Relaxed structures: CoNi2InSb

A uniaxial stress strained CoNi2InSb along [1-100]. Positive strain is tensile. Indices refer to the conventional cell of the ordered crystal (P-6m2). The atoms and the rest of the lattice relaxed, so that the only stress is the imposed one.

CoNi2InSb (P-6m2), -1.5% uniaxial strain along [1-100], relaxed in r2SCAN (VASP):
{"group": "Amm2", "cell": {"a": 5.161, "b": 4.178, "c": 7.062}, "sites": [["Co", "2b", 0.5, 0, 0.0014], ["In", "2a", 0, 0, 0.9981], ["Ni", "4c", 0.2577, 0, 0.3343], ["Sb", "2b", 0.5, 0, 0.6653]]}

CoNi2InSb (P-6m2), -1.5% uniaxial strain along [1-100], relaxed in PBEsol (VASP):
{"group": "Amm2", "cell": {"a": 5.128, "b": 4.161, "c": 7.035}, "sites": [["Co", "2b", 0.5, 0, 0.0016], ["In", "2a", 0, 0, 0.9979], ["Ni", "4c", 0.2564, 0, 0.3342], ["Sb", "2b", 0.5, 0, 0.6654]]}

CoNi2InSb (P-6m2), -0.75% uniaxial strain along [1-100], relaxed in r2SCAN (VASP):
{"group": "Amm2", "cell": {"a": 5.157, "b": 4.158, "c": 7.116}, "sites": [["Co", "2b", 0.5, 0, 0.0007], ["In", "2a", 0, 0, 0.9991], ["Ni", "4c", 0.2578, 0, 0.3338], ["Sb", "2b", 0.5, 0, 0.666]]}

CoNi2InSb (P-6m2), -0.75% uniaxial strain along [1-100], relaxed in PBEsol (VASP):
{"group": "Amm2", "cell": {"a": 5.124, "b": 4.142, "c": 7.089}, "sites": [["Co", "2b", 0.5, 0, 0.0008], ["In", "2a", 0, 0, 0.999], ["Ni", "4c", 0.2565, 0, 0.3338], ["Sb", "2b", 0.5, 0, 0.666]]}

CoNi2InSb (P-6m2), +0.75% uniaxial strain along [1-100], relaxed in r2SCAN (VASP):
{"group": "Amm2", "cell": {"a": 5.15, "b": 4.12, "c": 7.223}, "sites": [["Co", "2b", 0.5, 0, 0.0006], ["In", "2a", 0, 0, 0.9991], ["Ni", "4c", 0.2579, 0, 0.6672], ["Sb", "2b", 0.5, 0, 0.3326]]}

CoNi2InSb (P-6m2), +0.75% uniaxial strain along [1-100], relaxed in PBEsol (VASP):
{"group": "Amm2", "cell": {"a": 5.117, "b": 4.104, "c": 7.196}, "sites": [["Co", "2b", 0.5, 0, 0.0007], ["In", "2a", 0, 0, 0.999], ["Ni", "4c", 0.2566, 0, 0.6671], ["Sb", "2b", 0.5, 0, 0.3326]]}

CoNi2InSb (P-6m2), +1.5% uniaxial strain along [1-100], relaxed in r2SCAN (VASP):
{"group": "Amm2", "cell": {"a": 5.146, "b": 4.101, "c": 7.277}, "sites": [["Co", "2b", 0.5, 0, 0.0011], ["In", "2a", 0, 0, 0.9983], ["Ni", "4c", 0.2578, 0, 0.6677], ["Sb", "2b", 0.5, 0, 0.3318]]}

CoNi2InSb (P-6m2), +1.5% uniaxial strain along [1-100], relaxed in PBEsol (VASP):
{"group": "Amm2", "cell": {"a": 5.113, "b": 4.085, "c": 7.249}, "sites": [["Co", "2b", 0.5, 0, 0.0014], ["In", "2a", 0, 0, 0.9981], ["Ni", "4c", 0.2566, 0, 0.6676], ["Sb", "2b", 0.5, 0, 0.3319]]}

CoNi2InSb (P-6m2), +1.5% uniaxial strain along [1-100], other dimensions held, relaxed in r2SCAN (VASP):
{"group": "Amm2", "cell": {"a": 5.153, "b": 4.139, "c": 7.277}, "sites": [["Co", "2b", 0.5, 0, 0.0007], ["In", "2a", 0, 0, 0.999], ["Ni", "4c", 0.2583, 0, 0.6673], ["Sb", "2b", 0.5, 0, 0.3324]]}

CoNi2InSb (P-6m2), +1.5% uniaxial strain along [1-100], other dimensions held, relaxed in PBEsol (VASP):
{"group": "Amm2", "cell": {"a": 5.12, "b": 4.124, "c": 7.249}, "sites": [["Co", "2b", 0.5, 0, 0.0008], ["In", "2a", 0, 0, 0.9989], ["Ni", "4c", 0.257, 0, 0.6673], ["Sb", "2b", 0.5, 0, 0.3324]]}
